Crystal record: Sn2Ge2TeSe3 (Cm)

This crystal was modelled from SnGeTe2 (Pm; itself made from GeTe by substitution) by replacing 75% of the Te by Se in an ordered pattern.

How was it computed?
The geometry is from PBE (GPAW, 550 eV cutoff) under symmetry constraints. Single-point runs followed with the hybrid HSE06 (VASP). Values from the machine-learned potential PET-OMat-S follow a separate relaxation.

Computing times, on virtual CPUs of a shared server
Method | k-points | One run
PBE (GPAW) | 5×5×4 | 5.8 min on 2 CPUs
HSE06 (VASP) | 3×3×2 | not given
PET-OMat-S | n/a | under 1 s on 1 CPU
One run is the wall time to compute the 8-atom cell from scratch, at fixed geometry with those k-points, plus any analysis of its bands, orbitals and charges, which differs between methods.

Spin-orbit coupling is left out of the properties listed below, though the crystal holds Te.

Where are the atoms?
The crystal is monoclinic (Cm). Its primitive cell in fractional coordinates:
a, b, c = 6.024, 6.024, 7.353 Å; α, β, γ = 113.24°, 113.24°, 88.35°
Ge 0.5057 0.5402 0.0299
Ge 0.0402 0.0057 0.0299
Sn 0.2457 0.7457 0.5009
Sn 0.7378 0.2378 0.4764
Se 0.2124 0.2043 0.4546
Se 0.7043 0.7124 0.4546
Se 0.457 0.957 0.9879
Te 0.9709 0.4709 0.9818

Sn has 5 Se at 2.91 to 3.15 and 1 Te at 3.10 to 3.20 Å; Ge has 3 Se at 2.61 to 3.41 and 2 Te at 2.96 to 3.12 Å.

What does the calculation predict?
Method | Band gap (eV) | Formation energy (eV/atom) | Volume per atom (Å³) | Bulk modulus (GPa)
PBE | 0.02 | −0.282 | 27.85 | n/a
HSE06 | 0.29 | n/a | n/a | n/a
PET-OMat-S | n/a | −0.294 | 27.98 | 30

What is known of its stability?
The polar vibrations of monochalcogenides of Ge, Sn or Pb are sensitive to the pseudopotential, the basis and, with a narrow gap or none, the k-mesh. Under one functional, two programs can differ on them by tens of cm⁻¹, and even on whether the cell is stable, so a difference between methods needn't come from the functional. At 0 K, local-orbital PBE in the program CP2K finds no imaginary vibration at the zone centre.